Relaxed structures: Ni4GeSi3

In Ni4GeSi3, every Ni atom was replaced by Co, Ru, Pd or Pt. Each began in the structure of Ni4GeSi3, and the atoms and the lattice relaxed within its symmetry.

Pt4GeSi3 (R3), held on the lattice of Ni4GeSi3, relaxed in PBE (GPAW):
{"group": "R3", "cell": {"a": 6.439, "c": 8.019}, "sites": [["Ge", "3a", 0, 0, 0.158], ["Pt", "3a", 0, 0, 0.8153], ["Pt", "9b", 0.1152, 0.7246, 0.0632], ["Si", "9b", 0.0508, 0.2823, 0.6124]]}
